Relaxed structures: Sc4AlN5

Films of Sc4AlN5 with (110) faces were cut to different thicknesses. Each has the bulk's composition, and bare surfaces. Indices refer to the conventional cell of the ordered crystal (I4/m). On the cubic axes of the simpler crystal in which Al and Sc aren't told apart, (110) is of the type {210}. The in-plane lattice was held at the bulk's, and all atoms relaxed.

The (110) surface of Sc4AlN5 (I4/m), 4.9 Å film, relaxed in PBEsol (Quantum ESPRESSO):
10
Lattice="4.4223 0 0 -2.2111 4.9061 0 0 0 16.9026" pbc="T T F"
Sc 0 1.038 6.633
N 2.211 0.95 6.672
N 0 2.862 7.49
Sc 2.211 2.852 7.477
N 0 0 8.451
Al 2.211 0 8.451
N 2.211 2.044 9.413
Sc 0 2.054 9.426
N 0 3.956 10.23
Sc 2.211 3.868 10.27

The (110) surface of Sc4AlN5 (I4/m), 9.8 Å film, relaxed in PBEsol (Quantum ESPRESSO):
20
Lattice="4.4223 0 0 -2.2111 4.9061 0 0 0 21.815" pbc="T T F"
N 2.211 0.993 6.624
Sc 0 1.092 6.599
N 0 2.915 7.525
Sc 2.211 2.846 7.557
Al 0 4.82 8.283
N 2.211 4.887 8.371
N 2.211 1.943 9.447
Sc 0 1.938 9.474
N 0 3.946 10.366
Sc 2.211 3.938 10.413
N 0 0.96 11.449
Sc 2.211 0.968 11.402
Sc 0 2.968 12.341
N 2.211 2.963 12.368
N 2.211 0.019 13.444
Al 0 0.086 13.532
N 0 1.992 14.29
Sc 2.211 2.06 14.258
Sc 0 3.814 15.216
N 2.211 3.913 15.191

The (110) surface of Sc4AlN5 (I4/m), 14.7 Å film, relaxed in PBEsol (Quantum ESPRESSO):
30
Lattice="4.4223 0 0 -2.2111 4.9061 0 0 0 26.7274" pbc="T T F"
N 2.211 0.986 6.634
Sc 0 1.085 6.607
N 0 2.908 7.525
Sc 2.211 2.843 7.556
Al 0 4.808 8.29
N 2.211 4.883 8.376
Sc 0 1.944 9.484
N 2.211 1.952 9.455
N 0 3.946 10.36
Sc 2.211 3.932 10.406
Sc 2.211 0.967 11.401
N 0 0.952 11.453
Sc 0 2.962 12.398
N 2.211 3.012 12.416
Al 0 0 13.364
N 2.211 0 13.364
N 0 1.894 14.311
Sc 2.211 1.944 14.33
Sc 0 3.939 15.326
N 2.211 3.954 15.274
Sc 0 0.974 16.321
N 2.211 0.96 16.367
Sc 2.211 2.962 17.243
N 0 2.954 17.273
N 0 0.023 18.351
Al 2.211 0.098 18.437
N 2.211 1.998 19.202
Sc 0 2.063 19.171
Sc 2.211 3.821 20.12
N 0 3.92 20.094

The (110) surface of Sc4AlN5 (I4/m), 19.6 Å film, relaxed in PBEsol (Quantum ESPRESSO):
40
Lattice="4.4223 0 0 -2.2111 4.9061 0 0 0 31.6398" pbc="T T F"
N 2.211 0.994 6.635
Sc 0 1.093 6.609
N 0 2.916 7.528
Sc 2.211 2.85 7.558
Al 0 4.817 8.293
N 2.211 4.89 8.378
Sc 0 1.95 9.486
N 2.211 1.956 9.455
Sc 2.211 3.938 10.408
N 0 3.95 10.365
Sc 2.211 0.974 11.407
N 0 0.957 11.456
Sc 0 2.967 12.395
N 2.211 3.014 12.416
N 2.211 0.004 13.366
Al 2.211 4.905 13.368
N 0 1.902 14.318
Sc 2.211 1.951 14.339
Sc 0 3.931 15.319
N 2.211 3.954 15.271
Sc 0 0.975 16.321
N 2.211 0.952 16.369
N 0 3.004 17.322
Sc 2.211 2.955 17.301
Al 2.211 0.001 18.271
N 2.211 4.902 18.274
Sc 0 1.939 19.245
N 2.211 1.892 19.224
N 0 3.949 20.183
Sc 2.211 3.932 20.233
Sc 2.211 0.968 21.232
N 0 0.956 21.275
Sc 0 2.957 22.154
N 2.211 2.95 22.184
N 2.211 0.016 23.261
Al 0 0.089 23.347
N 0 1.99 24.112
Sc 2.211 2.056 24.082
Sc 0 3.813 25.031
N 2.211 3.912 25.004
